Trigonal Sn5Pb7Si4 from first principles

This crystal was modelled from Sn5Ge7Si4 (P3m1; itself made from Ge by substitution) by replacing Ge by Pb.

PBEsol: plane-wave DFT (GPAW), gave the structure
PET-OMAD-S: machine-learned potential, relaxed for itself
rSCAN: meta-GGA DFT (VASP), relaxed for itself

Computing times, on virtual CPUs of a shared server
Method | k-points | One run
PBEsol (GPAW) | 8×8×1 | 2.7 min on 8 CPUs
rSCAN (VASP) | 8×8×1 | not given
PET-OMAD-S | n/a | under 1 s on 1 CPU
One run is the wall time to compute the 16-atom cell from scratch, at fixed geometry with those k-points, plus any analysis of its bands, orbitals and charges, which differs between methods.

A machine-learned potential finds that this structure, once disturbed, distorts and gains at least 140 meV per atom. The density of states is a broadened average over interpolated bands, and can be 20% or more from the value at the Fermi level itself.

Property | PBEsol | PET-OMAD-S | rSCAN
Formation energy (eV/atom) | 0.327 | 0.307 | 0.321
Volume per atom (Å³) | 32.87 | 33.18 | 33.80
Density of states within 0.4 eV of E_F (states/eV per atom) | 0.29 | n/a | 0.23

It has no band gap in PBEsol.

At 0 K, PET-OMAD-S finds a vibration that is very soft or unstable. In PBEsol it is unstable against its elements.

Trigonal, P3m1 (No. 156), with a = 4.479 Å, c = 30.268 Å
Si 1a (0, 0, 0.3015), 1c (2/3, 1/3, 0.3157), 1b (1/3, 2/3, 0.0808), 1a (0, 0, 0.8045)
Pb 1a (0, 0, 0.2134), 1a (0, 0, 0.4417), 1a (0, 0, 0.0533), 1b (1/3, 2/3, 0.1690), 1a (0, 0, 0.7168), 1a (0, 0, 0.5388), 1b (1/3, 2/3, 0.6731)
Sn 1c (2/3, 1/3, 0.4025), 1a (0, 0, 0.9577), 1c (2/3, 1/3, 0.8296), 1c (2/3, 1/3, 0.9240), 1b (1/3, 2/3, 0.5774)